Relaxed structures: InGaAsP

A uniaxial stress strained InGaAsP along [001]. Positive strain is tensile. Indices refer to the conventional cell of the ordered crystal (P-4m2). The atoms and the rest of the lattice relaxed, so that the only stress is the imposed one.

InGaAsP (P-4m2), relaxed in HSE06 (our DFT code):
{"group": "P-4m2", "cell": {"a": 4.084, "c": 11.63}, "sites": [["As", "1b", 0.5, 0.5, 0], ["As", "1c", 0.5, 0.5, 0.5], ["Ga", "2g", 0, 0.5, 0.88], ["In", "2g", 0, 0.5, 0.3619], ["P", "2e", 0, 0, 0.2311]]}

InGaAsP (P-4m2), relaxed in r2SCAN+D3(BJ)-ATM (our DFT code):
{"group": "P-4m2", "cell": {"a": 4.063, "c": 11.587}, "sites": [["As", "1b", 0.5, 0.5, 0], ["As", "1c", 0.5, 0.5, 0.5], ["Ga", "2g", 0, 0.5, 0.8805], ["In", "2g", 0, 0.5, 0.3615], ["P", "2e", 0, 0, 0.23]]}

InGaAsP (P-4m2), relaxed in r2SCAN-L (VASP):
{"group": "P-4m2", "cell": {"a": 4.083, "c": 11.658}, "sites": [["As", "1b", 0.5, 0.5, 0], ["As", "1c", 0.5, 0.5, 0.5], ["Ga", "2g", 0, 0.5, 0.88], ["In", "2g", 0, 0.5, 0.3612], ["P", "2e", 0, 0, 0.2301]]}

InGaAsP (P-4m2), relaxed in HISS (our DFT code):
{"group": "P-4m2", "cell": {"a": 4.052, "c": 11.571}, "sites": [["As", "1b", 0.5, 0.5, 0], ["As", "1c", 0.5, 0.5, 0.5], ["Ga", "2g", 0, 0.5, 0.88], ["In", "2g", 0, 0.5, 0.362], ["P", "2e", 0, 0, 0.2312]]}

InGaAsP (P-4m2), -1.5% uniaxial strain along [001], relaxed in HSE06 (our DFT code):
{"group": "P-4m2", "cell": {"a": 4.105, "c": 11.456}, "sites": [["As", "1b", 0.5, 0.5, 0], ["As", "1c", 0.5, 0.5, 0.5], ["Ga", "2g", 0, 0.5, 0.88], ["In", "2g", 0, 0.5, 0.3617], ["P", "2e", 0, 0, 0.2309]]}

InGaAsP (P-4m2), -1.5% uniaxial strain along [001], relaxed in PBEsol (our DFT code):
{"group": "P-4m2", "cell": {"a": 4.089, "c": 11.403}, "sites": [["As", "1b", 0.5, 0.5, 0], ["As", "1c", 0.5, 0.5, 0.5], ["Ga", "2g", 0, 0.5, 0.8802], ["In", "2g", 0, 0.5, 0.3613], ["P", "2e", 0, 0, 0.2302]]}

InGaAsP (P-4m2), -1.5% uniaxial strain along [001], relaxed in r2SCAN (our DFT code):
{"group": "P-4m2", "cell": {"a": 4.099, "c": 11.454}, "sites": [["As", "1b", 0.5, 0.5, 0], ["As", "1c", 0.5, 0.5, 0.5], ["Ga", "2g", 0, 0.5, 0.8805], ["In", "2g", 0, 0.5, 0.3614], ["P", "2e", 0, 0, 0.23]]}

InGaAsP (P-4m2), -1.5% uniaxial strain along [001], relaxed in r2SCAN+D3(BJ)-ATM (our DFT code):
{"group": "P-4m2", "cell": {"a": 4.084, "c": 11.413}, "sites": [["As", "1b", 0.5, 0.5, 0], ["As", "1c", 0.5, 0.5, 0.5], ["Ga", "2g", 0, 0.5, 0.8805], ["In", "2g", 0, 0.5, 0.3613], ["P", "2e", 0, 0, 0.2299]]}

InGaAsP (P-4m2), -1.5% uniaxial strain along [001], relaxed in r2SCAN-L (VASP):
{"group": "P-4m2", "cell": {"a": 4.105, "c": 11.483}, "sites": [["As", "1b", 0.5, 0.5, 0], ["As", "1c", 0.5, 0.5, 0.5], ["Ga", "2g", 0, 0.5, 0.8813], ["In", "2g", 0, 0.5, 0.3607], ["P", "2e", 0, 0, 0.2292]]}

InGaAsP (P-4m2), -1.5% uniaxial strain along [001], relaxed in HISS (our DFT code):
{"group": "P-4m2", "cell": {"a": 4.072, "c": 11.397}, "sites": [["As", "1b", 0.5, 0.5, 0], ["As", "1c", 0.5, 0.5, 0.5], ["Ga", "2g", 0, 0.5, 0.88], ["In", "2g", 0, 0.5, 0.3618], ["P", "2e", 0, 0, 0.231]]}

InGaAsP (P-4m2), -0.75% uniaxial strain along [001], relaxed in HSE06 (our DFT code):
{"group": "P-4m2", "cell": {"a": 4.094, "c": 11.543}, "sites": [["As", "1b", 0.5, 0.5, 0], ["As", "1c", 0.5, 0.5, 0.5], ["Ga", "2g", 0, 0.5, 0.88], ["In", "2g", 0, 0.5, 0.3618], ["P", "2e", 0, 0, 0.231]]}

InGaAsP (P-4m2), -0.75% uniaxial strain along [001], relaxed in PBEsol (our DFT code):
{"group": "P-4m2", "cell": {"a": 4.078, "c": 11.49}, "sites": [["As", "1b", 0.5, 0.5, 0], ["As", "1c", 0.5, 0.5, 0.5], ["Ga", "2g", 0, 0.5, 0.8802], ["In", "2g", 0, 0.5, 0.3614], ["P", "2e", 0, 0, 0.2303]]}

InGaAsP (P-4m2), -0.75% uniaxial strain along [001], relaxed in r2SCAN (our DFT code):
{"group": "P-4m2", "cell": {"a": 4.089, "c": 11.541}, "sites": [["As", "1b", 0.5, 0.5, 0], ["As", "1c", 0.5, 0.5, 0.5], ["Ga", "2g", 0, 0.5, 0.8804], ["In", "2g", 0, 0.5, 0.3615], ["P", "2e", 0, 0, 0.2301]]}

InGaAsP (P-4m2), -0.75% uniaxial strain along [001], relaxed in r2SCAN+D3(BJ)-ATM (our DFT code):
{"group": "P-4m2", "cell": {"a": 4.073, "c": 11.5}, "sites": [["As", "1b", 0.5, 0.5, 0], ["As", "1c", 0.5, 0.5, 0.5], ["Ga", "2g", 0, 0.5, 0.8805], ["In", "2g", 0, 0.5, 0.3614], ["P", "2e", 0, 0, 0.23]]}

InGaAsP (P-4m2), -0.75% uniaxial strain along [001], relaxed in r2SCAN-L (VASP):
{"group": "P-4m2", "cell": {"a": 4.095, "c": 11.571}, "sites": [["As", "1b", 0.5, 0.5, 0], ["As", "1c", 0.5, 0.5, 0.5], ["Ga", "2g", 0, 0.5, 0.8809], ["In", "2g", 0, 0.5, 0.3608], ["P", "2e", 0, 0, 0.2295]]}

InGaAsP (P-4m2), -0.75% uniaxial strain along [001], relaxed in HISS (our DFT code):
{"group": "P-4m2", "cell": {"a": 4.062, "c": 11.484}, "sites": [["As", "1b", 0.5, 0.5, 0], ["As", "1c", 0.5, 0.5, 0.5], ["Ga", "2g", 0, 0.5, 0.88], ["In", "2g", 0, 0.5, 0.3619], ["P", "2e", 0, 0, 0.2311]]}

InGaAsP (P-4m2), +0.75% uniaxial strain along [001], relaxed in HSE06 (our DFT code):
{"group": "P-4m2", "cell": {"a": 4.074, "c": 11.718}, "sites": [["As", "1b", 0.5, 0.5, 0], ["As", "1c", 0.5, 0.5, 0.5], ["Ga", "2g", 0, 0.5, 0.8799], ["In", "2g", 0, 0.5, 0.362], ["P", "2e", 0, 0, 0.2312]]}

InGaAsP (P-4m2), +0.75% uniaxial strain along [001], relaxed in PBEsol (our DFT code):
{"group": "P-4m2", "cell": {"a": 4.058, "c": 11.663}, "sites": [["As", "1b", 0.5, 0.5, 0], ["As", "1c", 0.5, 0.5, 0.5], ["Ga", "2g", 0, 0.5, 0.8801], ["In", "2g", 0, 0.5, 0.3616], ["P", "2e", 0, 0, 0.2305]]}

InGaAsP (P-4m2), +0.75% uniaxial strain along [001], relaxed in r2SCAN (our DFT code):
{"group": "P-4m2", "cell": {"a": 4.068, "c": 11.715}, "sites": [["As", "1b", 0.5, 0.5, 0], ["As", "1c", 0.5, 0.5, 0.5], ["Ga", "2g", 0, 0.5, 0.8804], ["In", "2g", 0, 0.5, 0.3616], ["P", "2e", 0, 0, 0.2303]]}

InGaAsP (P-4m2), +0.75% uniaxial strain along [001], relaxed in r2SCAN+D3(BJ)-ATM (our DFT code):
{"group": "P-4m2", "cell": {"a": 4.053, "c": 11.674}, "sites": [["As", "1b", 0.5, 0.5, 0], ["As", "1c", 0.5, 0.5, 0.5], ["Ga", "2g", 0, 0.5, 0.8804], ["In", "2g", 0, 0.5, 0.3615], ["P", "2e", 0, 0, 0.2301]]}

InGaAsP (P-4m2), +0.75% uniaxial strain along [001], relaxed in r2SCAN-L (VASP):
{"group": "P-4m2", "cell": {"a": 4.072, "c": 11.746}, "sites": [["As", "1b", 0.5, 0.5, 0], ["As", "1c", 0.5, 0.5, 0.5], ["Ga", "2g", 0, 0.5, 0.8799], ["In", "2g", 0, 0.5, 0.3613], ["P", "2e", 0, 0, 0.2302]]}

InGaAsP (P-4m2), +0.75% uniaxial strain along [001], relaxed in HISS (our DFT code):
{"group": "P-4m2", "cell": {"a": 4.042, "c": 11.657}, "sites": [["As", "1b", 0.5, 0.5, 0], ["As", "1c", 0.5, 0.5, 0.5], ["Ga", "2g", 0, 0.5, 0.88], ["In", "2g", 0, 0.5, 0.3621], ["P", "2e", 0, 0, 0.2313]]}

InGaAsP (P-4m2), +1.5% uniaxial strain along [001], relaxed in HSE06 (our DFT code):
{"group": "P-4m2", "cell": {"a": 4.064, "c": 11.805}, "sites": [["As", "1b", 0.5, 0.5, 0], ["As", "1c", 0.5, 0.5, 0.5], ["Ga", "2g", 0, 0.5, 0.8799], ["In", "2g", 0, 0.5, 0.362], ["P", "2e", 0, 0, 0.2313]]}

InGaAsP (P-4m2), +1.5% uniaxial strain along [001], relaxed in PBEsol (our DFT code):
{"group": "P-4m2", "cell": {"a": 4.048, "c": 11.75}, "sites": [["As", "1b", 0.5, 0.5, 0], ["As", "1c", 0.5, 0.5, 0.5], ["Ga", "2g", 0, 0.5, 0.88], ["In", "2g", 0, 0.5, 0.3616], ["P", "2e", 0, 0, 0.2306]]}

InGaAsP (P-4m2), +1.5% uniaxial strain along [001], relaxed in r2SCAN (our DFT code):
{"group": "P-4m2", "cell": {"a": 4.059, "c": 11.802}, "sites": [["As", "1b", 0.5, 0.5, 0], ["As", "1c", 0.5, 0.5, 0.5], ["Ga", "2g", 0, 0.5, 0.8803], ["In", "2g", 0, 0.5, 0.3617], ["P", "2e", 0, 0, 0.2304]]}

InGaAsP (P-4m2), +1.5% uniaxial strain along [001], relaxed in r2SCAN+D3(BJ)-ATM (our DFT code):
{"group": "P-4m2", "cell": {"a": 4.043, "c": 11.761}, "sites": [["As", "1b", 0.5, 0.5, 0], ["As", "1c", 0.5, 0.5, 0.5], ["Ga", "2g", 0, 0.5, 0.8804], ["In", "2g", 0, 0.5, 0.3616], ["P", "2e", 0, 0, 0.2302]]}

InGaAsP (P-4m2), +1.5% uniaxial strain along [001], relaxed in r2SCAN-L (VASP):
{"group": "P-4m2", "cell": {"a": 4.062, "c": 11.833}, "sites": [["As", "1b", 0.5, 0.5, 0], ["As", "1c", 0.5, 0.5, 0.5], ["Ga", "2g", 0, 0.5, 0.8801], ["In", "2g", 0, 0.5, 0.3613], ["P", "2e", 0, 0, 0.2301]]}

InGaAsP (P-4m2), +1.5% uniaxial strain along [001], relaxed in HISS (our DFT code):
{"group": "P-4m2", "cell": {"a": 4.033, "c": 11.744}, "sites": [["As", "1b", 0.5, 0.5, 0], ["As", "1c", 0.5, 0.5, 0.5], ["Ga", "2g", 0, 0.5, 0.8799], ["In", "2g", 0, 0.5, 0.3621], ["P", "2e", 0, 0, 0.2313]]}

InGaAsP (P-4m2), +1.5% uniaxial strain along [001], other dimensions held, relaxed in HSE06 (our DFT code):
{"group": "P-4m2", "cell": {"a": 4.084, "c": 11.805}, "sites": [["As", "1b", 0.5, 0.5, 0], ["As", "1c", 0.5, 0.5, 0.5], ["Ga", "2g", 0, 0.5, 0.8799], ["In", "2g", 0, 0.5, 0.3621], ["P", "2e", 0, 0, 0.2314]]}

InGaAsP (P-4m2), +1.5% uniaxial strain along [001], other dimensions held, relaxed in PBEsol (our DFT code):
{"group": "P-4m2", "cell": {"a": 4.068, "c": 11.75}, "sites": [["As", "1b", 0.5, 0.5, 0], ["As", "1c", 0.5, 0.5, 0.5], ["Ga", "2g", 0, 0.5, 0.88], ["In", "2g", 0, 0.5, 0.3617], ["P", "2e", 0, 0, 0.2307]]}

InGaAsP (P-4m2), +1.5% uniaxial strain along [001], other dimensions held, relaxed in r2SCAN (our DFT code):
{"group": "P-4m2", "cell": {"a": 4.079, "c": 11.802}, "sites": [["As", "1b", 0.5, 0.5, 0], ["As", "1c", 0.5, 0.5, 0.5], ["Ga", "2g", 0, 0.5, 0.8803], ["In", "2g", 0, 0.5, 0.3617], ["P", "2e", 0, 0, 0.2305]]}

InGaAsP (P-4m2), +1.5% uniaxial strain along [001], other dimensions held, relaxed in r2SCAN+D3(BJ)-ATM (our DFT code):
{"group": "P-4m2", "cell": {"a": 4.063, "c": 11.761}, "sites": [["As", "1b", 0.5, 0.5, 0], ["As", "1c", 0.5, 0.5, 0.5], ["Ga", "2g", 0, 0.5, 0.8804], ["In", "2g", 0, 0.5, 0.3617], ["P", "2e", 0, 0, 0.2303]]}

InGaAsP (P-4m2), +1.5% uniaxial strain along [001], other dimensions held, relaxed in r2SCAN-L (VASP):
{"group": "P-4m2", "cell": {"a": 4.083, "c": 11.833}, "sites": [["As", "1b", 0.5, 0.5, 0], ["As", "1c", 0.5, 0.5, 0.5], ["Ga", "2g", 0, 0.5, 0.88], ["In", "2g", 0, 0.5, 0.3614], ["P", "2e", 0, 0, 0.2303]]}

InGaAsP (P-4m2), +1.5% uniaxial strain along [001], other dimensions held, relaxed in HISS (our DFT code):
{"group": "P-4m2", "cell": {"a": 4.052, "c": 11.744}, "sites": [["As", "1b", 0.5, 0.5, 0], ["As", "1c", 0.5, 0.5, 0.5], ["Ga", "2g", 0, 0.5, 0.8799], ["In", "2g", 0, 0.5, 0.3622], ["P", "2e", 0, 0, 0.2314]]}
